Relaxed structures: In5GaAs5Sb

One point defect at a time was put into In5GaAs5Sb: As vacancy (site 5 of 5); As interstitial; Li interstitial. The perfect cell has 36 atoms. Its lattice was held, and the atoms relaxed.

A neutral As vacancy (site 5 of 5) in In5GaAs5Sb (Cm), 36-atom cell, relaxed in r2SCAN:
35
Lattice="-2.7883 0 9.8884 8.0223 -6.473 0.0058 8.0223 6.473 0.0058" pbc="T T T"
In 11.956 -1.958 0.555
In 4.379 0 0.553
In 11.956 1.958 0.555
In 9.242 0 0.931
In 8.569 -4.348 1.039
In 8.569 4.348 1.039
As 8.508 -2.12 2.508
As 8.508 2.12 2.508
As 0.391 0 2.6
As 4.64 -4.306 3.135
As 4.64 4.306 3.135
As 4.651 0 3.177
In 6.116 -2.147 3.684
In 6.116 2.147 3.684
In 14.051 0 3.781
In 10.334 -2.223 4.439
In 2.296 0 4.447
In 10.334 2.223 4.439
As 10.117 0 5.922
As 2.072 -2.13 6.012
As 2.072 2.13 6.012
Sb 6.513 -2.228 6.539
Sb -1.507 0 6.542
Sb 6.513 2.228 6.539
Ga 7.848 0 6.751
Ga 7.941 -4.352 7.238
Ga 7.941 4.352 7.238
In 12.013 0 7.826
In 3.976 -2.149 7.852
In 3.976 2.149 7.852
As 3.647 -4.343 9.323
As 3.647 4.343 9.323
As 4.068 0 9.384
As 0.141 -2.137 9.678
As 0.141 2.137 9.678

A neutral As vacancy (site 5 of 5) in In5GaAs5Sb (Cm), 36-atom cell, relaxed in PBEsol:
35
Lattice="-2.7706 0 9.854 7.99 -6.4547 0.011 7.99 6.4547 0.011" pbc="T T T"
In 4.358 0 0.546
In 11.965 -1.951 0.578
In 11.965 1.951 0.578
In 9.235 0 0.879
In 8.538 -4.326 1.047
In 8.538 4.326 1.047
As 8.486 -2.088 2.482
As 8.486 2.088 2.482
As 0.397 0 2.582
As 4.616 -4.305 3.152
As 4.623 0 3.162
As 4.616 4.305 3.152
In 6.098 -2.127 3.658
In 6.098 2.127 3.658
In 14.008 0 3.777
In 10.271 -2.191 4.442
In 2.282 0 4.433
In 10.271 2.191 4.442
As 10.043 0 5.946
As 2.056 -2.132 5.979
As 2.056 2.132 5.979
Sb 6.475 -2.215 6.506
Sb -1.488 0 6.523
Sb 6.475 2.215 6.506
Ga 7.814 0 6.936
Ga 7.901 -4.321 7.209
Ga 7.901 4.321 7.209
In 3.952 -2.141 7.811
In 11.972 0 7.782
In 3.952 2.141 7.811
As 3.653 -4.334 9.282
As 4.059 0 9.348
As 3.653 4.334 9.282
As 0.145 -2.161 9.639
As 0.145 2.161 9.639

A neutral As interstitial in In5GaAs5Sb (Cm), 36-atom cell, relaxed in r2SCAN:
37
Lattice="-2.7883 0 9.8884 8.0223 -6.473 0.0058 8.0223 6.473 0.0058" pbc="T T T"
In 12.335 -2.207 0.409
In 4.277 -0.034 0.512
In 12.28 2.136 0.515
In 8.63 -4.35 1.018
In 8.682 -0.061 0.997
In 8.644 4.258 0.986
As 8.397 -2.198 2.532
As 0.444 -0.056 2.503
As 8.483 2.105 2.504
As 11.951 -1.082 2.711
As 4.63 -4.169 3.13
As 4.609 0.058 3.125
In 6.052 -2.056 3.742
In 14.158 0.202 3.688
In 6.187 2.059 3.765
In 2.282 -0.037 4.419
In 10.319 2.131 4.41
In 10.1 -2.16 4.554
As 4.853 4.149 4.586
As 2.07 -2.191 5.945
As 10.051 0.024 5.997
As 2.033 2.081 5.98
Sb 6.57 -2.192 6.513
Sb -1.459 -0.046 6.467
Sb 6.622 2.048 6.55
Ga 7.92 -4.365 7.213
Ga 7.934 -0.051 7.225
Ga 7.935 4.254 7.167
In 4.026 -2.199 7.729
In 12.053 -0.042 7.707
In 4.062 2.08 7.683
As 3.831 -4.365 9.215
As 3.841 -0.047 9.226
As 3.871 4.246 9.16
As 0.167 -2.174 9.612
As 8.2 -0.026 9.605
As 0.156 2.118 9.649

A neutral As interstitial in In5GaAs5Sb (Cm), 36-atom cell, relaxed in PBEsol:
37
Lattice="-2.7706 0 9.854 7.99 -6.4547 0.011 7.99 6.4547 0.011" pbc="T T T"
In 12.277 -2.202 0.467
In 4.264 -0.036 0.515
In 12.237 2.121 0.524
In 8.594 -4.345 1.013
In 8.649 -0.056 0.995
In 8.622 4.236 0.982
As 8.366 -2.194 2.512
As 0.456 -0.065 2.485
As 8.448 2.098 2.5
As 11.816 -1.012 2.729
As 4.626 -4.196 3.124
As 4.6 0.063 3.118
In 6.029 -2.06 3.723
In 14.12 0.16 3.693
In 6.138 2.101 3.729
In 2.282 -0.048 4.401
In 10.283 2.104 4.394
In 10.037 -2.171 4.549
As 4.836 4.191 4.615
As 2.077 -2.198 5.914
As 10.015 0.014 5.983
As 2.045 2.065 5.959
Sb 6.553 -2.181 6.486
Sb -1.44 -0.042 6.456
Sb 6.592 2.064 6.51
Ga 7.918 4.244 7.147
Ga 7.903 -4.34 7.198
Ga 7.896 -0.04 7.2
In 4.021 -2.195 7.698
In 12.009 -0.055 7.691
In 4.057 2.085 7.667
As 3.824 -4.356 9.177
As 3.835 -0.048 9.19
As 3.851 4.234 9.153
As 0.186 -2.174 9.581
As 8.178 -0.029 9.581
As 0.168 2.112 9.626

A neutral Li interstitial in In5GaAs5Sb (Cm), 36-atom cell, relaxed in r2SCAN:
37
Lattice="-2.7883 0 9.8884 8.0223 -6.473 0.0058 8.0223 6.473 0.0058" pbc="T T T"
In 12.217 -2.219 0.547
In 12.217 2.102 0.547
In 4.201 -0.058 0.661
In 8.594 -4.385 1.02
In 8.57 -0.058 1.041
In 8.594 4.268 1.02
As 8.385 -2.228 2.537
As 0.36 -0.058 2.54
As 8.385 2.111 2.537
As 4.568 -4.377 3.153
As 4.616 -0.058 3.225
As 4.568 4.26 3.153
In 6.019 -2.248 3.727
In 14.024 -0.058 3.734
In 6.019 2.132 3.727
In 10.241 -2.196 4.427
In 2.232 -0.058 4.399
In 10.241 2.079 4.427
As 2.009 -2.211 5.967
As 10.047 -0.058 5.975
As 2.009 2.094 5.967
Sb 6.509 -2.17 6.487
Sb -1.494 -0.058 6.495
Sb 6.509 2.053 6.487
Ga 7.828 -4.315 7.187
Ga 7.901 -0.058 7.211
Ga 7.828 4.198 7.187
Li 1.597 -0.058 7.544
In 4 -2.245 7.738
In 12.01 -0.058 7.749
In 4 2.128 7.738
As 3.774 -4.381 9.24
As 3.737 -0.058 9.221
As 3.774 4.265 9.24
As 0.124 -2.193 9.635
As 0.124 2.077 9.635
As 8.117 -0.058 9.656

A neutral Li interstitial in In5GaAs5Sb (Cm), 36-atom cell, relaxed in PBEsol:
37
Lattice="-2.7706 0 9.854 7.99 -6.4547 0.011 7.99 6.4547 0.011" pbc="T T T"
In 12.166 -2.215 0.554
In 12.166 2.099 0.554
In 4.187 -0.058 0.675
In 8.565 -4.375 1.017
In 8.539 -0.058 1.045
In 8.565 4.259 1.017
As 8.357 -2.225 2.53
As 0.366 -0.058 2.529
As 8.357 2.108 2.53
As 4.554 -4.366 3.145
As 4.554 4.249 3.145
As 4.6 -0.058 3.233
In 5.999 -2.244 3.716
In 13.973 -0.058 3.729
In 5.999 2.128 3.716
In 10.202 -2.188 4.417
In 2.218 -0.058 4.398
In 10.202 2.072 4.417
As 2.007 -2.21 5.944
As 2.007 2.094 5.944
As 10.019 -0.058 5.96
Sb 6.48 -2.157 6.466
Sb -1.477 -0.058 6.468
Sb 6.48 2.04 6.466
Ga 7.799 -4.295 7.161
Ga 7.878 -0.058 7.192
Ga 7.799 4.179 7.161
Li 1.547 -0.058 7.559
In 3.981 -2.233 7.716
In 11.974 -0.058 7.73
In 3.981 2.117 7.716
As 3.767 -4.368 9.21
As 3.732 -0.058 9.2
As 3.767 4.252 9.21
As 0.137 -2.182 9.598
As 8.095 -0.058 9.631
As 0.137 2.066 9.598
